Relaxed structures: Sc2AlN3

Shear strain was applied to Sc2AlN3 between [001] and [100]. The strain is the decrease of the right angle between them, in hundredths of a radian. Indices refer to the conventional cell of the ordered crystal (Immm). On the cubic axes of the simpler crystal in which Sc and Al aren't told apart, [001] is of the type <110> and [100] is of the type <110>. Only the atoms relaxed in the strained cells.

Sc2AlN3 (Immm), +2.25% shear strain between [001] and [100], relaxed in PBEsol (VASP):
{"group": "C2/m", "cell": {"a": 9.59, "b": 4.419, "c": 3.061, "beta": 107.32}, "sites": [["Al", "2d", 0, 0.5, 0.5], ["N", "2c", 0, 0, 0.5], ["N", "4i", 0.1558, 0.5, 0.16], ["Sc", "4i", 0.1665, 0, 0.1648]]}

Sc2AlN3 (Immm), +4.5% shear strain between [001] and [100], relaxed in PBEsol (VASP):
{"group": "C2/m", "cell": {"a": 9.526, "b": 4.419, "c": 3.062, "beta": 106.15}, "sites": [["Al", "2d", 0, 0.5, 0.5], ["N", "2c", 0, 0, 0.5], ["N", "4i", 0.1559, 0.5, 0.1643], ["Sc", "4i", 0.1665, 0, 0.1633]]}

Sc2AlN3 (Immm), +6.75% shear strain between [001] and [100], relaxed in PBEsol (VASP):
{"group": "C2/m", "cell": {"a": 9.463, "b": 4.419, "c": 3.063, "beta": 104.97}, "sites": [["Al", "2d", 0, 0.5, 0.5], ["N", "2c", 0, 0, 0.5], ["N", "4i", 0.1561, 0.5, 0.1685], ["Sc", "4i", 0.1666, 0, 0.1618]]}
